Relaxed structures from a DFT study of O on F's site in CaF2 (Fm-3m)

They can include metastable forms and reference structures, such as a clean host or a free molecule. Learned potentials proposed many of the starting structures, and made any amorphous part.

A periodic cell (Ca39F77O, charge +2, atomic moments summing to 0.9 μB), relaxed in r2SCAN:
117
Lattice="-8.1575 5.4383 8.1575 -8.1575 -8.1575 5.4383 8.1575 5.4383 8.1575" pbc="T T T"
F -1.337 -1.351 1.363
Ca -2.683 -0.008 2.736
F 1.368 1.355 3.411
F -4.038 -4.036 4.034
F -4.048 -1.352 4.068
F -1.337 -1.354 4.085
F -4.017 1.357 4.069
F -1.212 1.423 4.085
Ca -5.353 -5.319 5.321
Ca -2.713 -2.727 5.439
Ca -5.427 -0.022 5.418
Ca -0.094 -0.102 5.535
Ca -2.733 2.716 5.46
Ca 2.823 2.816 5.518
F 1.358 1.365 6.505
F -9.248 -6.774 6.807
F -6.837 -4.162 6.754
F -4.088 -4.1 6.787
F -6.796 -1.414 6.786
F -4.085 -1.383 6.79
F -1.387 -1.41 6.834
F -6.79 1.319 6.782
F -4.072 1.336 6.785
F -1.372 1.328 6.806
F -6.803 4.036 6.782
F -4.078 4.074 6.799
F -1.341 4.064 6.779
F 1.395 4.103 6.798
F 4.114 4.113 6.826
O -6.8 -6.802 7.437
Ca -5.435 -2.724 8.146
Ca -5.423 2.66 8.116
Ca 0.014 2.72 8.117
Ca -8.405 -5.113 8.161
Ca -8.147 -0.012 8.15
Ca -2.734 -0.027 8.172
F 1.366 1.357 9.418
F -6.832 -4.184 9.525
F -4.088 -4.092 9.51
F -6.792 -1.399 9.51
F -4.09 -1.387 9.512
F -1.35 -1.373 9.533
F -9.515 -1.33 9.51
F -4.066 1.328 9.513
F -1.318 1.324 9.5
F -9.49 1.381 9.516
F -6.789 1.376 9.513
F -3.963 3.977 9.464
F -6.743 4.132 9.503
F -1.321 4.062 9.485
F 1.379 4.082 9.489
F 4.116 4.105 9.516
F -9.617 -3.959 9.563
Ca 2.738 2.752 10.825
Ca -8.15 -2.679 10.909
Ca -2.714 -2.713 10.862
Ca -10.847 0.016 10.854
Ca -5.44 0 10.873
Ca 0.014 -0.016 10.878
Ca -2.632 2.636 10.857
Ca -8.146 2.714 10.88
Ca -5.177 5.106 10.886
Ca 0.005 5.431 10.852
F -9.507 -1.354 12.236
F -4.073 -1.356 12.226
F -1.354 -1.399 12.247
F -12.211 -1.337 12.24
F -6.792 -1.33 12.245
F -4.069 1.335 12.228
F -1.316 1.325 12.229
F -9.499 1.371 12.239
F -6.79 1.408 12.239
F 1.39 1.371 12.169
F -1.341 4.075 12.209
F 1.379 4.075 12.208
F -4.215 6.728 12.238
F -1.409 6.777 12.218
F 1.367 6.778 12.222
F -3.971 3.946 12.287
F -6.752 4.189 12.273
Ca -10.844 -2.746 13.542
Ca -2.733 0.015 13.544
Ca 0.003 2.756 13.542
Ca -5.418 -2.687 13.613
Ca -8.161 0.011 13.605
Ca -5.441 2.68 13.64
Ca -2.699 5.427 13.618
Ca 0.001 8.107 13.565
F -1.462 1.454 14.898
F -1.36 4.085 14.949
F -1.374 9.463 14.918
F -12.482 -1.399 14.957
F -9.614 -1.374 14.951
F -6.792 -1.352 14.954
F -3.963 -1.349 14.96
F -9.535 1.334 14.968
F -6.808 1.351 14.971
F -4.092 1.354 14.962
F -6.827 4.068 15.007
F -4.113 4.105 14.951
F -4.071 6.819 14.96
F -1.355 6.782 14.957
Ca -0.064 10.737 16.216
Ca -10.9 -0.005 16.324
Ca -5.43 -0.004 16.328
Ca -2.796 2.797 16.32
Ca -5.441 5.442 16.304
Ca -2.709 8.139 16.329
Ca -8.161 2.677 16.356
F -9.539 1.328 17.674
F -6.799 1.346 17.689
F -4.1 1.367 17.686
F -4.106 4.104 17.687
F -4.074 6.801 17.659
F -6.79 4.069 17.762
Ca -5.432 2.707 19.06
F -6.785 4.065 20.666

A periodic cell (Ca20F39O, charge +3), relaxed in HSE06:
60
Lattice="-2.7192 5.4383 8.1575 8.1575 5.4383 2.7192 -8.1575 5.4383 -2.7192" pbc="T T T"
O -6.803 6.801 -1.352
F -5.078 6.824 -1.325
Ca -2.679 2.732 -0.128
Ca -0.077 5.489 0.008
Ca -5.358 5.064 0.108
Ca -2.755 8.169 0.12
F -6.831 6.783 0.406
F -0.4 1.359 1.343
F -1.427 4.078 1.314
F -4.179 6.704 1.305
F -4.027 3.924 1.407
F 1.361 4.145 1.352
F 4.151 4.081 1.393
F 1.361 6.801 1.356
F -4.093 9.514 1.384
F -1.41 9.53 1.384
F 1.359 9.457 1.356
F -1.396 6.815 1.498
Ca -2.777 5.453 2.742
Ca 2.799 5.489 2.702
Ca -5.379 8.207 2.724
Ca -0.105 3.092 2.799
Ca 0.013 8.11 2.795
Ca -2.731 10.833 2.771
F 4.407 6.737 3.986
F -9.477 9.53 4.006
F -1.32 12.336 3.975
F 1.388 4.062 4.121
F -1.408 4.237 4.124
F -4.076 6.833 4.07
F 1.505 6.781 4.115
F -6.765 9.523 4.087
F -4.078 9.52 4.069
F -1.389 9.528 4.057
F 1.319 9.514 4.147
F -4.081 12.207 4.074
F -1.269 6.866 4.408
Ca -2.78 8.213 5.412
Ca -5.421 10.827 5.37
Ca -0.121 10.875 5.391
Ca -2.749 13.586 5.375
Ca 0.127 5.427 5.467
Ca 2.749 8.144 5.495
F 1.275 12.303 6.47
F -1.385 9.503 6.739
F 1.414 9.678 6.739
F -3.968 6.708 6.837
F -6.748 9.546 6.768
F -4.063 9.515 6.759
F 4.08 9.52 6.793
F -1.501 12.225 6.756
F 1.305 6.895 6.905
F -4.409 12.174 6.879
F -1.342 6.8 7.802
Ca 0.11 8.546 8.064
Ca 2.782 10.898 8.122
Ca -0.012 13.553 8.075
Ca -2.811 15.94 8.05
F 1.401 12.259 9.37
F 4.026 9.364 9.461

A periodic cell (Ca20F39O, charge +2, net moment 1 μB), relaxed in HSE06:
60
Lattice="-2.7192 5.4383 8.1575 8.1575 5.4383 2.7192 -8.1575 5.4383 -2.7192" pbc="T T T"
O -6.694 6.831 -1.585
F -5.337 6.681 -1.511
F -4.031 4.199 -1.335
Ca -2.643 2.687 -0.041
Ca -2.672 8.225 0.072
Ca -5.417 5.092 0.232
F -6.812 6.749 1.038
F -4.082 6.721 1.129
F -1.376 4.127 1.328
F 1.353 4.113 1.287
F -4.082 9.51 1.322
F -1.352 9.525 1.348
F -4.013 3.945 1.449
F -1.365 6.83 1.412
F 1.366 6.817 1.363
F 1.37 9.543 1.387
Ca -5.438 8.152 2.619
Ca -0.082 2.888 2.75
Ca -2.704 5.45 2.722
Ca 2.74 5.458 2.694
Ca 0.007 8.119 2.749
Ca -2.675 10.886 2.683
F -4.087 6.807 3.957
F 4.192 6.761 4.026
F 7.061 6.832 4.015
F -4.056 9.482 3.992
F -1.351 9.548 4.015
F -1.377 12.325 4.024
F 1.355 4.078 4.06
F -1.372 4.152 4.102
F 1.422 6.751 4.144
F -6.78 9.532 4.052
F -9.509 9.555 4.059
F -4.045 12.188 4.069
F -1.331 6.818 4.206
F 1.32 9.399 4.159
Ca -5.35 10.761 5.328
Ca -0.046 10.984 5.318
Ca -2.742 8.188 5.374
Ca -2.752 13.607 5.411
Ca 0.045 5.45 5.476
Ca 2.768 8.078 5.489
F -1.405 9.657 6.65
F 1.311 12.308 6.648
F -4.045 6.76 6.713
F 1.418 9.683 6.677
F -4.05 9.489 6.758
F 4.082 9.516 6.802
F -4.37 12.205 6.807
F -1.461 12.299 6.786
F 1.376 6.889 6.994
F -1.359 6.886 7.074
Ca 0.018 8.559 7.894
Ca -2.779 10.942 8.137
Ca 2.738 10.932 8.083
Ca -0.005 13.603 8.128
Ca -2.811 16.172 8.062
F 1.377 12.246 9.445
F 1.377 9.397 9.468
F 4.045 9.475 9.477

A periodic cell (Ca20F39O, charge +1, net moment 2 μB), relaxed in HSE06:
60
Lattice="-2.7192 5.4383 8.1575 8.1575 5.4383 2.7192 -8.1575 5.4383 -2.7192" pbc="T T T"
O -6.792 6.801 -1.362
F -4.363 6.799 -1.356
F -4.039 4.052 -1.347
Ca -2.654 2.694 -0.018
Ca -0.018 5.458 0
Ca -2.785 8.132 0.012
Ca -5.354 5.263 0.076
F -6.805 6.802 1.073
F -1.399 9.49 1.34
F -4.029 4.017 1.386
F -1.377 4.105 1.37
F 1.359 4.093 1.356
F -4.096 6.75 1.369
F -1.372 6.805 1.4
F 1.359 6.801 1.356
F -4.097 9.507 1.352
F 1.359 9.508 1.356
Ca 2.736 5.457 2.712
Ca 0.003 8.144 2.733
Ca -5.432 8.179 2.696
Ca -2.699 10.861 2.722
Ca -0.08 2.9 2.799
Ca -2.725 5.466 2.755
F -1.389 4.147 4.125
F 1.343 4.111 4.114
F -4.079 6.828 4.076
F 1.403 6.796 4.088
F 4.195 6.775 4.054
F 7.081 6.799 4.069
F -9.532 9.497 4.058
F -6.803 9.533 4.093
F -4.079 9.52 4.075
F -1.356 9.533 4.058
F 1.373 9.497 4.093
F -4.079 12.212 4.075
F -1.373 12.29 4.058
F -1.339 6.827 4.192
Ca 2.759 8.136 5.441
Ca -5.458 10.861 5.428
Ca -0.015 10.908 5.369
Ca -2.759 13.575 5.429
Ca 0.014 5.47 5.5
Ca -2.726 8.179 5.455
F 1.389 9.585 6.744
F 1.338 12.265 6.678
F -4.062 6.75 6.782
F 1.372 6.852 6.812
F -4.061 9.508 6.799
F -1.344 9.55 6.755
F 4.078 9.52 6.795
F -4.197 12.213 6.816
F -1.404 12.235 6.783
F -1.353 6.802 7.077
Ca 0.079 8.338 8.07
Ca 2.724 10.904 8.115
Ca -0.004 13.583 8.137
Ca -2.803 16.141 8.075
F 1.376 9.543 9.5
F 4.028 9.455 9.485
F 1.371 12.244 9.47

A periodic cell (Ca20F39O, net moment 1 μB), relaxed in HSE06:
60
Lattice="-2.7192 5.4383 8.1575 8.1575 5.4383 2.7192 -8.1575 5.4383 -2.7192" pbc="T T T"
O -6.798 6.801 -1.363
F -4.188 6.8 -1.362
F -4.071 4.08 -1.346
Ca -2.693 2.72 -0.002
Ca -5.471 5.402 0.031
Ca -0.009 5.446 0
Ca -2.746 8.156 -0.003
F -1.368 6.802 1.343
F -1.367 9.518 1.339
F -4.078 4.068 1.367
F -1.363 4.081 1.366
F 1.36 4.135 1.356
F -6.799 6.804 1.415
F -4.084 6.788 1.358
F 1.36 6.799 1.356
F 4.087 6.802 1.369
F -4.076 9.52 1.357
F 1.359 9.47 1.356
Ca 0.034 2.759 2.748
Ca -2.718 5.443 2.714
Ca 2.726 5.447 2.714
Ca -5.438 8.163 2.724
Ca 0 8.157 2.705
Ca -2.699 10.878 2.716
F -1.359 4.092 4.083
F 1.371 4.097 4.09
F -4.078 6.802 4.075
F -1.353 6.804 4.05
F 1.378 6.802 4.076
F 4.13 6.797 4.077
F 6.907 6.798 4.074
F -9.508 9.505 4.059
F -6.798 9.521 4.083
F -4.078 9.522 4.075
F -1.359 9.521 4.068
F 1.349 9.506 4.092
F -4.079 12.233 4.075
F -1.361 12.253 4.071
Ca 0.006 5.452 5.438
Ca 2.727 8.15 5.439
Ca -2.721 8.162 5.428
Ca -10.842 10.841 5.399
Ca -5.46 10.877 5.434
Ca -0.007 10.89 5.434
Ca -2.727 13.589 5.43
F -1.359 6.804 6.734
F -4.075 6.788 6.795
F 1.361 6.815 6.8
F -4.082 9.52 6.793
F -1.372 9.536 6.78
F 1.359 9.529 6.787
F 4.078 9.52 6.795
F -4.13 12.236 6.792
F -1.38 12.24 6.794
F 1.352 12.241 6.819
Ca -0.036 8.196 8.121
Ca 2.719 10.883 8.154
Ca 0 13.597 8.164
F 1.362 9.52 9.503
F 4.075 9.506 9.504

A periodic cell (Ca20F39O, charge -1), relaxed in HSE06:
60
Lattice="-2.7192 5.4383 8.1575 8.1575 5.4383 2.7192 -8.1575 5.4383 -2.7192" pbc="T T T"
Ca -8.078 5.527 -2.644
O -6.798 6.801 -1.363
Ca -5.518 5.527 -0.081
Ca -2.746 2.739 0.002
Ca -2.693 8.178 -0.008
F -1.362 4.085 1.33
F -1.357 6.801 1.333
F -4.093 4.083 1.361
F 4.08 4.085 1.382
F 1.359 4.171 1.356
F -4.07 6.823 1.354
F 1.36 6.801 1.356
F 4.076 6.802 1.38
F 1.36 9.43 1.356
F -4.07 9.528 1.367
F -1.358 9.53 1.376
F -6.798 6.792 1.473
Ca 0.078 2.636 2.635
Ca -2.722 5.425 2.688
Ca 2.71 5.44 2.719
Ca -5.436 8.15 2.72
Ca -0.003 8.162 2.706
Ca -2.724 10.89 2.718
F -1.374 6.797 4.021
F -1.364 4.081 4.062
F 1.379 4.072 4.073
F -4.079 6.789 4.075
F 1.336 6.8 4.073
F 4.024 6.805 4.089
F 6.681 6.809 4.075
F -9.492 9.517 4.073
F -6.787 9.513 4.066
F -4.079 9.52 4.075
F -1.371 9.512 4.084
F 1.333 9.517 4.077
F -1.358 12.217 4.084
F -4.079 12.251 4.075
Ca -0.006 5.424 5.409
Ca -2.722 8.15 5.431
Ca 2.692 8.176 5.438
Ca -5.434 10.89 5.432
Ca -2.692 13.614 5.432
Ca 0.005 10.863 5.461
F -1.359 6.793 6.678
F -4.087 6.823 6.797
F 1.357 6.779 6.786
F -6.8 9.53 6.775
F -4.088 9.528 6.784
F -1.379 9.51 6.797
F 1.364 9.52 6.808
F 4.078 9.52 6.795
F -6.682 12.247 6.795
F -4.024 12.243 6.781
F -1.337 12.238 6.797
F 1.373 12.235 6.849
Ca -0.078 8.075 8.234
Ca -2.71 10.878 8.151
Ca 2.722 10.864 8.182
Ca 0.002 13.6 8.163
F 4.092 9.521 9.509

A periodic cell (Ca20F39O, charge +1), relaxed in HSE06:
60
Lattice="-2.7192 5.4383 8.1575 8.1575 5.4383 2.7192 -8.1575 5.4383 -2.7192" pbc="T T T"
O -6.798 6.797 -0.855
Ca -5.242 5.221 -0.063
Ca -2.699 2.663 -0.043
Ca -0.021 5.467 0.001
Ca -2.739 8.143 0.017
Ca -0.053 10.794 0.026
F -6.794 6.801 0.623
F -1.437 4.167 1.32
F 1.406 9.484 1.332
F -4.035 4.008 1.369
F 1.317 4.102 1.35
F 4.081 4.071 1.388
F -4.189 6.768 1.381
F -1.403 6.83 1.417
F 1.345 6.803 1.362
F -4.071 9.526 1.37
F -1.36 9.514 1.382
Ca -0.2 2.936 2.673
Ca 2.703 5.437 2.713
Ca 0.006 8.158 2.741
Ca -2.688 10.902 2.716
Ca -2.772 5.493 2.752
Ca -5.36 8.261 2.762
F 4.077 6.775 4.036
F 1.318 4.013 4.101
F -1.426 4.163 4.097
F -4.091 6.843 4.106
F 1.356 6.794 4.091
F 6.797 6.836 4.059
F -9.527 9.505 4.071
F -6.775 9.536 4.084
F -4.038 9.549 4.092
F -1.36 9.52 4.089
F 1.39 9.59 4.093
F -4.035 12.25 4.065
F -1.265 12.285 4.09
F -1.356 6.824 4.197
Ca 2.73 8.148 5.443
Ca -5.396 10.886 5.428
Ca -2.727 13.603 5.447
Ca 0.001 5.454 5.5
Ca -2.718 8.155 5.494
Ca -0.079 10.793 5.471
F 1.351 12.247 6.503
F -6.724 9.422 6.736
F -4.063 6.753 6.792
F 1.377 6.822 6.808
F -4.056 9.51 6.8
F -1.353 9.485 6.82
F 1.344 9.525 6.821
F 4.054 9.528 6.799
F -6.774 12.181 6.793
F -4.079 12.244 6.812
F -1.371 12.206 6.795
F -1.343 6.777 7.104
Ca 2.726 10.865 8.132
Ca -0.002 13.562 8.091
Ca 0.061 8.203 8.211
F 1.347 12.198 9.407
F 4.059 9.497 9.528

A periodic cell (Ca20F39O, charge +3), relaxed in DD-RSH-CAM:
60
Lattice="-2.7192 5.4383 8.1575 8.1575 5.4383 2.7192 -8.1575 5.4383 -2.7192" pbc="T T T"
O -6.808 6.868 -1.429
F -4.056 4.222 -1.348
F -5.482 6.936 -1.3
Ca -2.603 2.68 -0.033
Ca -0.036 5.465 -0.01
Ca -0.199 10.55 -0.021
Ca -2.675 8.153 0.111
Ca -5.399 5.058 0.247
F -6.821 6.706 1.045
F -4.081 6.68 1.137
F -1.33 4.078 1.332
F 1.43 4.058 1.263
F -4.076 9.482 1.317
F -3.977 3.931 1.435
F 1.423 6.809 1.364
F -1.39 9.42 1.404
F 1.351 9.574 1.397
F -1.328 6.771 1.461
Ca -5.436 8.13 2.6
Ca -2.692 5.412 2.725
Ca 2.792 5.457 2.701
Ca -2.701 10.882 2.686
Ca -0.129 2.856 2.794
Ca 0.03 8.08 2.793
F -4.042 6.836 3.929
F 1.371 4.027 4.014
F 7.009 6.749 4.026
F 4.196 6.764 4.025
F -6.757 9.52 4.036
F -4.088 9.514 3.968
F -1.349 9.563 4.005
F -1.399 12.313 4.043
F -1.355 4.136 4.113
F 1.465 6.714 4.144
F -9.491 9.692 4.091
F -4.109 12.194 4.086
F 1.342 9.363 4.155
F -1.282 6.828 4.352
Ca -2.772 8.269 5.262
Ca -5.366 10.756 5.345
Ca -0.026 10.966 5.304
Ca 0.132 5.355 5.384
Ca -2.756 13.583 5.411
Ca 2.799 8.082 5.463
F 1.548 9.744 6.646
F -3.784 6.713 6.705
F -4.045 9.464 6.733
F -1.336 9.508 6.651
F 1.325 12.31 6.656
F 4.137 9.511 6.804
F -4.36 12.157 6.842
F -1.45 12.284 6.795
F 1.182 6.892 7.02
Ca 0.224 8.728 7.924
F -1.547 7.103 8.14
Ca 2.863 10.975 8.073
Ca 0.026 13.605 8.121
F 1.497 12.276 9.432
F 4.046 9.389 9.495
F 1.471 9.485 9.501

A periodic cell (Ca20F39O, charge +2, net moment 1 μB), relaxed in DD-RSH-CAM:
60
Lattice="-2.7192 5.4383 8.1575 8.1575 5.4383 2.7192 -8.1575 5.4383 -2.7192" pbc="T T T"
F -5.403 6.688 -1.486
O -6.711 6.822 -1.504
F -4.027 4.204 -1.327
Ca -2.636 2.691 -0.035
Ca -2.663 8.231 0.073
Ca -5.401 5.075 0.257
F -6.813 6.738 1.034
F -4.079 6.717 1.131
F -1.372 4.137 1.335
F 1.354 4.092 1.276
F -4.077 9.505 1.32
F -1.341 9.541 1.334
F -1.359 6.841 1.401
F 1.368 6.814 1.365
F 1.383 9.559 1.392
F -4.006 3.936 1.453
Ca -5.437 8.162 2.623
Ca 2.738 5.447 2.699
Ca -2.704 5.452 2.727
Ca -2.676 10.883 2.684
Ca -0.107 2.901 2.767
Ca 0.006 8.127 2.75
F -4.091 6.81 3.958
F 4.187 6.756 4.022
F 7.048 6.839 4.012
F -4.048 9.475 3.996
F -1.348 9.553 4.009
F -1.375 12.325 4.028
F 1.348 4.076 4.06
F -1.379 4.158 4.106
F -9.514 9.55 4.066
F -6.775 9.543 4.057
F -4.041 12.181 4.068
F 1.425 6.746 4.15
F -1.33 6.819 4.17
F 1.331 9.39 4.156
Ca -5.33 10.755 5.331
Ca -0.044 10.977 5.316
Ca -2.721 8.174 5.38
Ca -2.753 13.617 5.407
Ca 0.023 5.458 5.483
Ca 2.774 8.079 5.499
F -1.401 9.665 6.648
F 1.312 12.312 6.647
F -4.058 6.762 6.712
F 1.409 9.684 6.678
F -4.044 9.481 6.755
F 4.08 9.513 6.803
F -4.359 12.207 6.807
F -1.461 12.301 6.787
F -1.346 6.889 7.019
F 1.387 6.886 7.004
Ca 0.012 8.548 7.861
Ca -2.781 10.937 8.132
Ca 2.744 10.921 8.074
Ca -0.01 13.609 8.117
F 1.372 12.244 9.441
F 1.366 9.384 9.456
F 4.045 9.477 9.482
Ca 5.349 10.756 10.751

A periodic cell (Ca20F39O, charge +1, net moment 2 μB), relaxed in DD-RSH-CAM:
60
Lattice="-2.7192 5.4383 8.1575 8.1575 5.4383 2.7192 -8.1575 5.4383 -2.7192" pbc="T T T"
O -6.793 6.801 -1.362
F -4.355 6.8 -1.356
F -4.039 4.051 -1.341
Ca -2.652 2.691 -0.015
Ca -0.016 5.455 0.001
Ca -2.786 8.13 0.008
Ca -5.344 5.267 0.086
F -6.805 6.802 1.081
F -1.399 9.489 1.335
F -4.025 4.016 1.39
F -1.376 4.106 1.375
F 1.358 4.081 1.356
F -4.091 6.75 1.374
F -1.371 6.804 1.398
F 1.359 6.801 1.356
F -4.097 9.506 1.351
F 1.359 9.521 1.356
Ca 2.734 5.455 2.711
Ca 0.004 8.146 2.731
Ca -5.435 8.178 2.696
Ca -2.7 10.862 2.72
Ca -0.09 2.896 2.81
Ca -2.723 5.467 2.757
F -1.393 4.147 4.13
F 1.338 4.113 4.115
F -4.079 6.828 4.076
F 1.401 6.797 4.086
F 4.189 6.774 4.053
F 7.073 6.8 4.069
F -9.536 9.496 4.06
F -6.804 9.534 4.094
F -4.079 9.52 4.075
F -1.354 9.534 4.057
F 1.377 9.496 4.091
F -4.079 12.212 4.075
F -1.377 12.29 4.063
F -1.338 6.828 4.186
Ca 2.76 8.134 5.439
Ca -5.458 10.861 5.432
Ca -0.012 10.911 5.368
Ca -2.761 13.573 5.431
Ca 0.011 5.473 5.502
Ca -2.723 8.178 5.455
F 1.393 9.586 6.74
F 1.337 12.267 6.684
F -4.067 6.75 6.777
F 1.377 6.851 6.808
F -4.06 9.506 6.8
F 4.078 9.52 6.795
F -1.338 9.551 6.755
F -4.19 12.212 6.817
F -1.402 12.236 6.784
F -1.353 6.802 7.069
Ca 0.089 8.335 8.059
Ca 2.723 10.906 8.113
Ca -0.005 13.584 8.139
Ca -2.814 16.144 8.065
F 1.375 9.545 9.495
F 4.024 9.454 9.48
F 1.37 12.243 9.472

A periodic cell (Ca20F39O, net moment 1 μB), relaxed in DD-RSH-CAM:
60
Lattice="-2.7192 5.4383 8.1575 8.1575 5.4383 2.7192 -8.1575 5.4383 -2.7192" pbc="T T T"
O -6.798 6.801 -1.363
F -4.174 6.8 -1.362
F -4.069 4.078 -1.348
Ca -2.695 2.719 -0.002
Ca -5.458 5.401 0.032
Ca -0.006 5.445 0
Ca -2.744 8.155 -0.003
F -1.365 6.801 1.345
F -1.369 9.517 1.341
F -4.076 4.068 1.369
F -1.365 4.084 1.365
F 1.36 4.132 1.356
F -6.799 6.804 1.412
F -4.082 6.789 1.36
F 1.36 6.8 1.355
F 4.084 6.801 1.368
F -4.078 9.519 1.356
F 1.359 9.473 1.356
Ca 0.021 2.761 2.749
Ca -2.717 5.444 2.716
Ca 2.723 5.446 2.714
Ca -5.439 8.164 2.722
Ca 0.002 8.158 2.705
Ca -2.702 10.877 2.717
F -1.361 4.094 4.085
F 1.365 4.096 4.088
F -4.078 6.804 4.075
F -1.353 6.805 4.051
F 1.377 6.801 4.077
F 4.125 6.796 4.076
F 6.893 6.798 4.074
F -9.512 9.507 4.062
F -6.799 9.522 4.083
F -4.079 9.518 4.075
F -1.359 9.521 4.068
F 1.354 9.509 4.089
F -4.078 12.235 4.075
F -1.363 12.252 4.074
Ca 0.005 5.451 5.439
Ca 2.727 8.15 5.438
Ca -2.719 8.163 5.43
Ca -5.456 10.877 5.433
Ca -0.006 10.889 5.432
Ca -2.727 13.59 5.431
F -1.359 6.804 6.737
F -4.078 6.789 6.792
F 1.363 6.814 6.797
F -4.08 9.519 6.795
F -1.366 9.534 6.782
F 1.361 9.531 6.785
F 4.078 9.521 6.795
F -4.125 12.234 6.793
F -1.378 12.239 6.794
F 1.352 12.243 6.818
Ca -0.024 8.197 8.12
Ca -2.697 16.278 8.118
Ca 2.718 10.884 8.152
Ca -0.001 13.598 8.164
F 1.365 9.523 9.504
F 4.073 9.506 9.501

A periodic cell (Ca20F39O, charge -1), relaxed in DD-RSH-CAM:
60
Lattice="-2.7192 5.4383 8.1575 8.1575 5.4383 2.7192 -8.1575 5.4383 -2.7192" pbc="T T T"
Ca -8.078 5.526 -2.644
O -6.798 6.801 -1.363
Ca -5.518 5.527 -0.081
Ca -2.745 2.737 0.002
Ca -2.694 8.175 -0.009
F -1.364 4.087 1.328
F -1.357 6.802 1.332
F -4.088 4.079 1.365
F 4.082 4.087 1.384
F 1.359 4.176 1.356
F -4.069 6.825 1.357
F 1.36 6.801 1.356
F 4.076 6.802 1.38
F 1.36 9.425 1.356
F -4.071 9.528 1.367
F -1.36 9.527 1.377
F -6.798 6.793 1.478
Ca 0.078 2.637 2.635
Ca -2.721 5.427 2.689
Ca 2.708 5.441 2.718
Ca -5.437 8.151 2.721
Ca -0.002 8.161 2.705
Ca -2.725 10.889 2.717
F -1.373 6.798 4.018
F -1.368 4.084 4.067
F 1.38 4.075 4.076
F -4.079 6.79 4.075
F 1.335 6.8 4.073
F 4.022 6.804 4.089
F 6.676 6.809 4.076
F -9.489 9.515 4.071
F -6.787 9.512 4.067
F -4.079 9.52 4.075
F -1.371 9.512 4.083
F 1.331 9.515 4.08
F -4.079 12.249 4.075
F -1.361 12.215 4.085
Ca -0.006 5.426 5.41
Ca -2.721 8.151 5.43
Ca 2.693 8.175 5.437
Ca -5.433 10.889 5.434
Ca -2.693 13.613 5.433
Ca 0.005 10.865 5.46
F -1.36 6.793 6.673
F -4.088 6.825 6.794
F 1.36 6.777 6.785
F -6.798 9.527 6.773
F -4.087 9.528 6.784
F -1.381 9.513 6.795
F 1.368 9.523 6.803
F 4.078 9.52 6.795
F -6.676 12.247 6.794
F -4.022 12.242 6.781
F -1.336 12.238 6.797
F 1.373 12.236 6.851
Ca -0.078 8.075 8.234
Ca -2.708 10.879 8.153
Ca 2.721 10.866 8.181
Ca 0.001 13.599 8.164
F 4.087 9.517 9.505

A periodic cell (Ca20F39O, charge +3), relaxed in HSE06:
60
Lattice="-2.7192 5.4383 8.1575 8.1575 5.4383 2.7192 -8.1575 5.4383 -2.7192" pbc="T T T"
O -6.782 6.841 -1.458
F -4.057 4.22 -1.343
F -5.399 6.915 -1.317
Ca -2.595 2.682 -0.033
Ca -0.041 5.467 -0.008
Ca -0.199 10.54 -0.018
Ca -2.688 8.152 0.108
Ca -5.404 5.057 0.249
F -6.822 6.715 1.044
F -4.084 6.677 1.134
F -1.337 4.081 1.332
F 1.417 4.054 1.273
F -4.08 9.482 1.321
F -3.978 3.927 1.438
F 1.418 6.801 1.367
F -1.396 9.416 1.408
F 1.348 9.551 1.404
F -1.333 6.77 1.465
Ca -5.443 8.128 2.597
Ca -2.694 5.415 2.732
Ca 2.793 5.455 2.703
Ca -2.699 10.882 2.686
Ca -0.11 2.868 2.782
Ca 0.021 8.078 2.798
F -4.048 6.84 3.93
F 1.374 4.042 4.016
F 7.053 6.748 4.032
F 4.21 6.764 4.021
F -6.763 9.516 4.043
F -4.095 9.519 3.969
F -1.353 9.566 4.01
F -1.402 12.317 4.034
F -1.351 4.137 4.113
F 1.468 6.722 4.147
F -9.495 9.689 4.093
F -4.108 12.195 4.088
F 1.333 9.367 4.16
F -1.286 6.826 4.366
Ca -2.773 8.269 5.269
Ca -5.384 10.768 5.349
Ca -0.031 10.975 5.304
Ca 0.124 5.36 5.399
Ca -2.756 13.591 5.41
Ca 2.797 8.086 5.472
F 1.545 9.744 6.647
F -3.788 6.72 6.712
F -4.048 9.473 6.735
F -1.344 9.514 6.655
F 1.318 12.31 6.662
F 4.136 9.514 6.805
F -4.367 12.162 6.841
F -1.454 12.279 6.789
F 1.181 6.891 7.015
Ca 0.219 8.73 7.93
F -1.523 7.074 8.054
Ca 2.861 10.973 8.079
Ca 0.02 13.604 8.124
F 1.493 12.283 9.433
F 4.038 9.393 9.491
F 1.468 9.492 9.503

A periodic cell (Ca20F39O, charge +1), relaxed in DD-RSH-CAM:
60
Lattice="-2.7192 5.4383 8.1575 8.1575 5.4383 2.7192 -8.1575 5.4383 -2.7192" pbc="T T T"
O -6.798 6.799 -0.863
Ca -5.247 5.226 -0.054
Ca -2.697 2.668 -0.038
Ca -0.022 5.462 0.004
Ca -2.742 8.141 0.017
Ca -0.057 10.792 0.012
F -6.794 6.803 0.574
F -1.433 4.165 1.327
F 1.403 9.486 1.333
F -4.036 4.007 1.37
F 1.32 4.102 1.352
F 4.082 4.069 1.386
F -4.18 6.764 1.385
F -1.403 6.831 1.416
F 1.344 6.803 1.365
F -4.069 9.524 1.372
F -1.36 9.515 1.377
Ca -0.197 2.933 2.68
Ca 2.705 5.437 2.713
Ca 0.005 8.159 2.741
Ca -2.691 10.899 2.715
Ca -2.767 5.489 2.752
Ca -5.36 8.261 2.767
F 4.078 6.774 4.036
F 1.318 4.021 4.104
F -1.425 4.159 4.098
F -4.088 6.841 4.105
F 1.357 6.795 4.09
F 6.793 6.834 4.061
F -9.529 9.499 4.067
F -6.776 9.538 4.089
F -1.362 9.52 4.087
F -4.042 9.55 4.094
F 1.391 9.582 4.096
F -4.037 12.248 4.067
F -1.274 12.285 4.091
F -1.355 6.823 4.196
Ca 2.734 8.145 5.443
Ca -5.401 10.886 5.433
Ca -2.729 13.598 5.446
Ca 0.004 5.455 5.5
Ca -2.72 8.158 5.49
Ca -0.081 10.796 5.473
F 1.346 12.252 6.515
F -6.726 9.426 6.749
F -4.066 6.754 6.792
F 1.381 6.825 6.805
F -4.057 9.509 6.801
F -1.351 9.486 6.816
F 1.347 9.53 6.821
F 4.055 9.53 6.799
F -6.775 12.183 6.794
F -4.079 12.242 6.814
F -1.371 12.206 6.802
F -1.341 6.775 7.095
Ca 2.729 10.867 8.136
Ca -0.003 13.568 8.102
Ca 0.065 8.207 8.195
F 1.35 12.2 9.411
F 4.059 9.494 9.525
